Relaxed structures: BiTaO4

The amount of C in BiTaO4 was varied, by putting it in place of one O atom (site 2 of 8) in cells of 48 and 24 atoms. In each cell the atoms and the lattice relaxed.

C substituting for O (site 2 of 8) in BiTaO4 (P-1), 3.12% C, spin-polarized, relaxed in HSE06:
48
Lattice="5.0963 7.7561 -0.0311 5.6234 1.6757 -7.6168 -5.5995 1.764 -7.5875" pbc="T T T"
O 2.218 6.409 -13.206
O 5.527 9.764 -12.74
O 2.649 9.24 -12.485
Bi 1.128 4.004 -12.334
O 0.925 7.63 -11.066
O 6.507 7.684 -11.076
Bi 4.018 8.905 -10.539
O 2.453 3.616 -10.343
O -0.435 3.148 -10.075
Ta -1.625 4.807 -9.944
Ta 3.958 4.755 -9.946
O 2.92 6.382 -9.639
O 5.661 5.664 -9.321
O 0.05 5.697 -9.247
Ta 6.825 7.112 -9.119
Ta 1.209 7.158 -9.108
O 8.047 8.924 -8.98
O 2.455 8.972 -8.984
O 5.467 8.548 -8.784
O -0.131 8.601 -8.813
Bi -4.127 2.845 -8.526
Bi 1.471 2.79 -8.515
O 3.569 4.204 -8.008
O -2.064 4.275 -8.006
O 7.163 6.917 -7.238
O 1.576 7.041 -7.222
Bi 3.58 8.405 -6.73
Bi 9.177 8.366 -6.699
O 5.282 2.59 -6.48
O -0.332 2.681 -6.535
O -2.925 2.246 -6.283
O 2.678 2.258 -6.204
Ta -1.661 4.057 -6.155
Ta 3.903 4.015 -6.14
O 5.1 5.454 -5.972
O -0.53 5.532 -5.931
O 2.264 4.904 -5.611
Ta 6.782 6.256 -5.309
Ta 1.134 6.462 -5.275
C 5.573 8.11 -5.037
O 2.623 7.641 -4.86
Bi 1.059 2.474 -4.605
O -1.38 3.466 -4.179
O 4.265 3.484 -4.172
Bi 3.987 7.205 -2.936
O 2.449 1.905 -2.772
O -0.449 1.438 -2.441
O 2.896 4.662 -2.058

C substituting for O (site 2 of 8) in BiTaO4 (P-1), 3.12% C, spin-polarized, relaxed in PBEsol:
48
Lattice="5.0746 7.7498 0.0099 5.5511 1.6665 -7.5392 -5.5677 1.7174 -7.5481" pbc="T T T"
O 2.128 6.31 -12.993
O 5.43 9.722 -12.612
O 2.579 9.19 -12.318
Bi 1.073 3.991 -12.159
O 0.798 7.592 -10.934
O 6.323 7.638 -10.927
Bi 3.987 8.827 -10.468
O 2.439 3.617 -10.312
O -0.414 3.104 -9.996
Ta -1.609 4.752 -9.854
Ta 3.935 4.738 -9.835
O 2.935 6.408 -9.63
O 5.652 5.578 -9.181
O 0.089 5.597 -9.141
Ta 1.205 7.113 -9.009
Ta 6.769 7.089 -9.019
O 2.409 8.914 -8.891
O 7.967 8.879 -8.878
O -0.165 8.501 -8.615
O 5.386 8.473 -8.578
Bi -4.143 2.807 -8.421
Bi 1.42 2.777 -8.402
O 3.457 4.24 -7.945
O -2.119 4.293 -7.947
O 7.147 6.846 -7.131
O 1.619 6.927 -7.13
Bi 9.159 8.337 -6.652
O -0.307 2.715 -6.573
Bi 3.648 8.388 -6.643
O 5.231 2.61 -6.507
O -2.879 2.23 -6.211
O 2.635 2.239 -6.192
Ta -1.677 4.043 -6.093
Ta 3.848 3.991 -6.067
O 5.004 5.476 -5.933
O -0.594 5.573 -5.907
O 2.17 4.797 -5.475
Ta 6.693 6.272 -5.235
Ta 1.105 6.424 -5.229
C 5.428 8.064 -5.005
O 2.585 7.569 -4.742
Bi 1.019 2.436 -4.542
O -1.25 3.458 -4.168
O 4.3 3.461 -4.151
Bi 4.006 7.152 -2.944
O 2.443 1.92 -2.758
O -0.405 1.419 -2.414
O 2.93 4.709 -2.096

C substituting for O (site 2 of 8) in BiTaO4 (P-1), 3.12% C, spin-polarized, relaxed in r2SCAN:
48
Lattice="5.1043 7.7489 -0.0412 5.6153 1.6952 -7.6012 -5.5978 1.7654 -7.5808" pbc="T T T"
O 2.201 6.413 -13.167
O 5.519 9.791 -12.727
O 2.647 9.257 -12.456
Bi 1.131 4.046 -12.283
O 6.476 7.698 -11.052
O 0.899 7.644 -11.047
Bi 4.013 8.886 -10.556
O 2.452 3.635 -10.354
O -0.43 3.146 -10.061
Ta -1.621 4.802 -9.937
Ta 3.961 4.764 -9.935
O 2.939 6.41 -9.653
O 5.679 5.648 -9.303
O 0.073 5.674 -9.236
Ta 6.824 7.12 -9.107
Ta 1.214 7.155 -9.096
O 8.045 8.931 -8.971
O 2.457 8.973 -8.974
O -0.135 8.582 -8.764
O 5.458 8.538 -8.734
Bi 1.445 2.811 -8.481
Bi -4.155 2.854 -8.491
O 3.548 4.239 -8.007
O -2.081 4.306 -8.003
O 7.179 6.906 -7.226
O 1.595 7.018 -7.212
Bi 3.622 8.408 -6.747
Bi 9.212 8.367 -6.718
O -0.324 2.706 -6.573
O 5.285 2.615 -6.515
O -2.916 2.252 -6.275
O 2.675 2.268 -6.211
Ta -1.664 4.07 -6.154
Ta 3.902 4.026 -6.137
O 5.085 5.482 -5.978
O -0.546 5.563 -5.935
O 2.249 4.891 -5.59
Ta 6.772 6.283 -5.304
Ta 1.137 6.47 -5.275
C 5.559 8.122 -5.051
O 2.624 7.64 -4.837
Bi 1.065 2.492 -4.582
O -1.348 3.466 -4.19
O 4.288 3.485 -4.18
Bi 3.989 7.168 -2.965
O 2.453 1.907 -2.782
O -0.444 1.421 -2.439
O 2.918 4.678 -2.083

C substituting for O (site 2 of 8) in BiTaO4 (P-1), 6.25% C, spin-polarized, relaxed in HSE06:
24
Lattice="5.6353 -0.0791 -0.014 -0.5665 7.917 -0.0286 -0.0001 -1.7563 7.5709" pbc="T T T"
O 1.528 5.38 0.371
Bi 3.47 6.808 0.864
O 5.288 0.888 1.036
O 2.665 0.512 1.353
Ta 3.953 2.275 1.44
O 5.133 3.72 1.62
O 2.275 3.124 1.944
Ta 1.161 4.66 2.279
C -0.097 6.501 2.557
O 2.588 5.925 2.716
Bi 1.043 0.711 2.982
O 4.234 1.705 3.398
O 0.913 4.252 4.106
Bi 3.97 5.579 4.618
O 2.418 0.154 4.819
O 5.148 -0.344 5.124
Ta 3.919 1.308 5.247
O 2.841 2.912 5.536
O -0.035 2.326 5.904
Ta 1.155 3.752 6.043
O 2.416 5.577 6.209
O -0.172 5.23 6.344
Bi 1.466 -0.711 6.679
O 3.541 0.734 7.151

C substituting for O (site 2 of 8) in BiTaO4 (P-1), 6.25% C, spin-polarized, relaxed in PBEsol:
24
Lattice="5.5646 -0.0501 0.0046 -0.5193 7.8914 0.0028 0.016 -1.7197 7.5205" pbc="T T T"
O 1.596 5.294 0.406
Bi 3.588 6.815 0.903
O 5.257 0.965 0.96
O 2.664 0.533 1.351
Ta 3.889 2.311 1.462
O 5.022 3.805 1.612
O 2.19 3.052 2.055
Ta 1.138 4.682 2.283
C -0.159 6.477 2.511
O 2.557 5.913 2.782
Bi 1.026 0.712 2.998
O 4.31 1.731 3.371
O 0.802 4.279 4.13
Bi 4.002 5.574 4.581
O 2.444 0.217 4.764
O 5.154 -0.301 5.13
Ta 3.93 1.359 5.245
O 2.903 3.013 5.43
O 0.064 2.283 5.906
Ta 1.202 3.778 6.035
O 2.418 5.577 6.173
O -0.163 5.192 6.448
Bi 1.446 -0.657 6.674
O 3.457 0.853 7.122

C substituting for O (site 2 of 8) in BiTaO4 (P-1), 6.25% C, spin-polarized, relaxed in r2SCAN:
24
Lattice="5.6231 -0.0647 -0.0115 -0.5453 7.8988 -0.0413 -0.0015 -1.7645 7.5648" pbc="T T T"
O 1.559 5.342 0.369
Bi 3.53 6.799 0.846
O 5.289 0.917 0.984
O 2.668 0.52 1.343
Ta 3.942 2.293 1.43
O 5.11 3.751 1.609
O 2.256 3.106 1.965
Ta 1.157 4.67 2.278
C -0.101 6.501 2.521
O 2.59 5.921 2.729
Bi 1.051 0.728 2.993
O 4.263 1.698 3.378
O 0.885 4.248 4.108
Bi 3.973 5.53 4.592
O 2.423 0.154 4.794
O 5.146 -0.362 5.13
Ta 3.925 1.296 5.235
O 2.872 2.928 5.494
O 0.004 2.274 5.895
Ta 1.171 3.727 6.041
O 2.424 5.553 6.192
O -0.169 5.184 6.383
Bi 1.432 -0.708 6.694
O 3.517 0.765 7.139
